Crystal record: InScO2 (P63/mmc)

InScO2 was modelled from InAlO2 (P63/mmc; itself made from CuGaO2 by substitution) by replacing Al by Sc.

We optimised the atoms and lattice with plane-wave PBEsol in Quantum ESPRESSO, keeping the symmetry. For comparison we relaxed it with the machine-learned potential MACE-MPA-0.

Computing times, on virtual CPUs of a shared server
Method | k-points | One run
PBEsol (Quantum ESPRESSO) | 9×9×2 | 6.4 min on 2 CPUs
HSE06 (VASP) | 5×5×1 | not given
MACE-MPA-0 | n/a | under 1 s on 1 CPU
One run is the wall time to compute the 8-atom cell from scratch, at fixed geometry with those k-points, plus any analysis of its bands, orbitals and charges, which differs between methods.

The crystal is hexagonal (P63/mmc). Its primitive cell in fractional coordinates:
a, b, c = 3.146, 3.146, 13.228 Å; α, β, γ = 90°, 90°, 120°
O 0.3333 0.6667 0.4202
O 0.6667 0.3333 0.9202
O 0.3333 0.6667 0.0798
O 0.6667 0.3333 0.5798
Sc 0 0 0
Sc 0 0 0.5
In 0.6667 0.3333 0.75
In 0.3333 0.6667 0.25

Sc has 6 O at 2.10 Å.

Property | PBEsol | MACE-MPA-0
Formation energy (eV/atom) | −2.528 | −2.593
Volume per atom (Å³) | 14.17 | 14.78
Bulk modulus (GPa) | n/a | 123
Highest TO phonon at Γ (cm⁻¹) | 594 | 533

It has no band gap in PBEsol.

At 0 K, PBEsol finds it unstable, with imaginary vibration at the zone centre (down to 116i cm⁻¹).